Relaxed structures: HfTaN2

Films of HfTaN2 with (10-10) faces were cut to different thicknesses. Each has the bulk's composition, and bare surfaces. The in-plane lattice was held at the bulk's, and all atoms relaxed.

HfTaN2 (P-3m1), relaxed in r2SCAN:
{"group": "P-3m1", "cell": {"a": 2.999, "c": 5.828}, "sites": [["Hf", "1a", 0, 0, 0], ["N", "2d", "1/3", "2/3", 0.2592], ["Ta", "1b", 0, 0, 0.5]]}

HfTaN2 (P-3m1), relaxed in r2SCAN+SOC:
{"group": "P-3m1", "cell": {"a": 2.999, "c": 5.822}, "sites": [["Hf", "1a", 0, 0, 0], ["N", "2d", "1/3", "2/3", 0.2589], ["Ta", "1b", 0, 0, 0.5]]}

The (10-10) surface of HfTaN2 (P-3m1), 5.2 Å film, relaxed in r2SCAN:
8
Lattice="2.9991 0 0 0 5.8273 0 0 0 17.3015" pbc="T T F"
N 0 1.473 6.759
Hf 1.5 0.098 7.19
Ta 1.5 2.872 7.498
N 0 4.457 8.171
N 1.5 1.37 9.13
Ta 0 2.956 9.804
Hf 0 5.73 10.112
N 1.5 4.354 10.543

The (10-10) surface of HfTaN2 (P-3m1), 5.2 Å film, relaxed in PBEsol:
8
Lattice="2.9802 0 0 0 5.8125 0 0 0 17.3015" pbc="T T F"
N 0 1.474 6.775
Hf 1.49 0.084 7.221
Ta 1.49 2.849 7.477
N 0 4.405 8.194
N 1.49 1.408 9.107
Ta 0 2.963 9.825
Hf 0 5.729 10.081
N 1.49 4.339 10.527

The (10-10) surface of HfTaN2 (P-3m1), 5.2 Å film, relaxed in r2SCAN+SOC:
8
Lattice="2.9987 0 0 0 5.8223 0 0 0 17.3015" pbc="T T F"
N 0 1.471 6.76
Hf 1.499 0.096 7.19
Ta 1.499 2.868 7.496
N 0 4.453 8.17
N 1.499 1.369 9.131
Ta 0 2.954 9.805
Hf 0 5.726 10.111
N 1.499 4.351 10.542

The (10-10) surface of HfTaN2 (P-3m1), 7.7 Å film, relaxed in r2SCAN:
12
Lattice="2.9991 0 0 0 5.8273 0 0 0 19.8824" pbc="T T F"
N 0 1.53 6.759
Hf 1.5 0.091 7.151
Ta 1.5 2.86 7.487
N 0 4.399 8.197
N 1.5 1.389 9.067
Hf 0 0 9.941
Ta 0 2.914 9.941
N 1.5 4.438 10.816
N 0 1.428 11.686
Ta 1.5 2.967 12.395
Hf 1.5 5.737 12.731
N 0 4.298 13.123

The (10-10) surface of HfTaN2 (P-3m1), 7.7 Å film, relaxed in PBEsol:
12
Lattice="2.9802 0 0 0 5.8125 0 0 0 19.8824" pbc="T T F"
N 0 1.507 6.77
Hf 1.49 0.052 7.233
Ta 1.49 2.82 7.442
N 0 4.33 8.231
N 1.49 1.457 9.071
Hf 0 0 9.941
Ta 0 2.906 9.941
N 1.49 4.356 10.811
N 0 1.482 11.652
Ta 1.49 2.993 12.441
Hf 1.49 5.76 12.65
N 0 4.306 13.112

The (10-10) surface of HfTaN2 (P-3m1), 7.7 Å film, relaxed in r2SCAN+SOC:
12
Lattice="2.9987 0 0 0 5.8223 0 0 0 19.8824" pbc="T T F"
N 0 1.53 6.76
Hf 1.499 0.092 7.151
Ta 1.499 2.86 7.484
N 0 4.396 8.197
N 1.499 1.387 9.068
Hf 0 0 9.941
Ta 0 2.911 9.941
N 1.499 4.436 10.814
N 0 1.426 11.686
Ta 1.499 2.963 12.398
Hf 1.499 5.73 12.731
N 0 4.293 13.123

The (10-10) surface of HfTaN2 (P-3m1), 10.3 Å film, relaxed in r2SCAN:
16
Lattice="2.9991 0 0 0 5.8273 0 0 0 22.4633" pbc="T T F"
N 0 2.341 7.113
N 0 5.214 7.155
Ta 1.5 3.774 7.409
Hf 1.5 0.871 7.45
N 1.5 0.866 9.642
Hf 0 5.133 9.674
Ta 0 2.378 9.767
N 1.5 3.822 10.607
N 0 2.005 11.857
Ta 1.5 3.449 12.696
Hf 1.5 0.694 12.789
N 0 4.961 12.821
Hf 0 4.956 15.013
Ta 0 2.053 15.054
N 1.5 0.613 15.308
N 1.5 3.487 15.351

The (10-10) surface of HfTaN2 (P-3m1), 10.3 Å film, relaxed in PBEsol:
16
Lattice="2.9802 0 0 0 5.8125 0 0 0 22.4633" pbc="T T F"
N 0 2.314 7.147
N 0 5.178 7.229
Ta 1.49 3.74 7.447
Hf 1.49 0.848 7.528
N 1.49 0.834 9.746
Hf 0 5.099 9.721
Ta 0 2.337 9.785
N 1.49 3.76 10.579
N 0 2.053 11.884
Hf 1.49 0.713 12.742
Ta 1.49 3.476 12.678
N 0 4.978 12.717
Hf 0 4.964 14.935
Ta 0 2.073 15.016
N 1.49 0.634 15.234
N 1.49 3.498 15.316

The (10-10) surface of HfTaN2 (P-3m1), 10.3 Å film, relaxed in r2SCAN+SOC:
16
Lattice="2.9987 0 0 0 5.8223 0 0 0 22.4633" pbc="T T F"
N 0 2.339 7.109
N 0 5.21 7.152
Hf 1.499 0.871 7.449
Ta 1.499 3.77 7.409
N 1.499 0.865 9.64
Hf 0 5.13 9.673
Ta 0 2.376 9.767
N 1.499 3.821 10.608
N 0 2.002 11.856
Ta 1.499 3.446 12.696
Hf 1.499 0.693 12.791
N 0 4.957 12.823
Hf 0 4.951 15.014
Ta 0 2.052 15.054
N 1.499 0.612 15.311
N 1.499 3.484 15.355
